Relaxed structures: FeAsS

In FeAsS, every Fe atom was replaced by Ru or Os. Each began in the structure of FeAsS, and the atoms and the lattice relaxed within its symmetry.

RuAsS (P21/c), held on the lattice of FeAsS, relaxed in PBEsol (VASP):
{"group": "P2_1/c", "cell": {"a": 5.661, "b": 5.593, "c": 5.684, "beta": 112.2}, "sites": [["As", "4e", 0.3504, 0.1287, 0.1287], ["Ru", "4e", 0.2154, 0.507, 0.2019], ["S", "4e", 0.1597, 0.626, 0.8103]]}
